Relaxed structures: In2AlN3

The amount of Sn in In2AlN3 was varied, by putting it in place of one In atom (site 1 of 2) in cells of 48 and 12 atoms. In each cell the atoms and the lattice relaxed.

In2AlN3 (P-3m1), relaxed in PBEsol (Quantum ESPRESSO):
{"group": "P-3m1", "cell": {"a": 3.14, "c": 15.556}, "sites": [["Al", "2d", "1/3", "2/3", 0.9261], ["In", "2c", 0, 0, 0.2356], ["In", "2d", "1/3", "2/3", 0.4119], ["N", "1a", 0, 0, 0], ["N", "1b", 0, 0, 0.5], ["N", "2d", "1/3", "2/3", 0.1442], ["N", "2d", "1/3", "2/3", 0.6764]]}

Sn substituting for In (site 1 of 2) in In2AlN3 (P-3m1), 6.25% Sn, relaxed in PBEsol (Quantum ESPRESSO):
{"group": "P3m1", "cell": {"a": 6.295, "c": 15.601}, "sites": [["Al", "1b", "1/3", "2/3", 0.0715], ["Al", "1c", "2/3", "1/3", 0.925], ["Al", "3d", 0.1662, 0.3323, 0.9255], ["Al", "3d", 0.3352, 0.1676, 0.073], ["In", "1a", 0, 0, 0.7642], ["In", "1b", "1/3", "2/3", 0.5888], ["In", "1c", "2/3", "1/3", 0.4132], ["In", "3d", 0.0001, 0.5, 0.2356], ["In", "3d", 0.0001, 0.5001, 0.7643], ["In", "3d", 0.1672, 0.3343, 0.4128], ["In", "3d", 0.3332, 0.1666, 0.5885], ["N", "1a", 0, 0, 0.0002], ["N", "1a", 0, 0, 0.4995], ["N", "1b", "1/3", "2/3", 0.3232], ["N", "1b", "1/3", "2/3", 0.8566], ["N", "1c", "2/3", "1/3", 0.1439], ["N", "1c", "2/3", "1/3", 0.677], ["N", "3d", 0.0005, 0.5002, 0.4999], ["N", "3d", 0.0011, 0.5005, 0.001], ["N", "3d", 0.1643, 0.3287, 0.1451], ["N", "3d", 0.1665, 0.3329, 0.6771], ["N", "3d", 0.3285, 0.1642, 0.321], ["N", "3d", 0.3338, 0.1669, 0.8567], ["Sn", "1a", 0, 0, 0.2355]]}

Sn substituting for In (site 1 of 2) in In2AlN3 (P-3m1), 25% Sn, relaxed in PBEsol (Quantum ESPRESSO):
12
Lattice="1.5829 0 2.7417 1.5829 0 -2.7417 0 15.7423 0" pbc="T T T"
N 1.583 2.235 -0.914
In 1.583 6.559 -0.914
N 1.583 10.675 -0.914
Al 1.583 14.538 -0.914
Sn 0 3.714 0
N 0 7.906 0
In 0 12.03 0
N 0 15.732 0
Al 1.583 1.092 0.914
N 1.583 5.066 0.914
In 1.583 9.297 0.914
N 1.583 13.481 0.914
